Relaxed structures: Cs2HgF4

In Cs2HgF4, every Cs atom was replaced by K or Rb. Each began in the structure of Cs2HgF4, and the atoms and the lattice relaxed within its symmetry.

K2HgF4 (I4/mmm), unstable to distortion according to a learned potential, relaxed in LDA (GPAW):
{"group": "I4/mmm", "cell": {"a": 4.482, "c": 12.696}, "sites": [["F", "4c", 0, 0.5, 0], ["F", "4e", 0, 0, 0.173], ["Hg", "2a", 0, 0, 0], ["K", "4e", 0, 0, 0.3632]]}

Rb2HgF4 (I4/mmm), unstable to distortion according to a learned potential, relaxed in PBEsol (VASP):
{"group": "I4/mmm", "cell": {"a": 4.601, "c": 13.612}, "sites": [["F", "4c", 0, 0.5, 0], ["F", "4e", 0, 0, 0.1643], ["Hg", "2a", 0, 0, 0], ["Rb", "4e", 0, 0, 0.3602]]}

Rb2HgF4 (I4/mmm), unstable to distortion according to a learned potential, relaxed in LDA (GPAW):
{"group": "I4/mmm", "cell": {"a": 4.492, "c": 13.349}, "sites": [["F", "4c", 0, 0.5, 0], ["F", "4e", 0, 0, 0.166], ["Hg", "2a", 0, 0, 0], ["Rb", "4e", 0, 0, 0.3604]]}

Rb2HgF4 (I4/mmm), held on the lattice of Cs2HgF4, relaxed in PBEsol (VASP):
{"group": "I4/mmm", "cell": {"a": 4.65, "c": 14.303}, "sites": [["F", "4c", 0, 0.5, 0], ["F", "4e", 0, 0, 0.1586], ["Hg", "2a", 0, 0, 0], ["Rb", "4e", 0, 0, 0.3601]]}

Rb2HgF4 (I4/mmm), held on the lattice of Cs2HgF4, relaxed in LDA (GPAW):
{"group": "I4/mmm", "cell": {"a": 4.536, "c": 14.068}, "sites": [["F", "4c", 0, 0.5, 0], ["F", "4e", 0, 0, 0.1606], ["Hg", "2a", 0, 0, 0], ["Rb", "4e", 0, 0, 0.3588]]}
